Relaxed structures: WAg

In WAg, every Ag atom was replaced by Al or Cu. Each began in the structure of WAg, and the atoms and the lattice relaxed within its symmetry.

WAl (Cmmm), unstable to distortion according to a learned potential, relaxed in PBE (Quantum ESPRESSO):
{"group": "Cmmm", "cell": {"a": 3.253, "b": 4.399, "c": 4.314}, "sites": [["Al", "2a", 0, 0, 0], ["W", "2c", 0, 0.5, 0.5]]}

WCu (Cmmm), held on the lattice of WAg, relaxed in PBE (Quantum ESPRESSO):
{"group": "Cmmm", "cell": {"a": 2.991, "b": 4.506, "c": 4.993}, "sites": [["Cu", "2a", 0, 0, 0], ["W", "2c", 0, 0.5, 0.5]]}
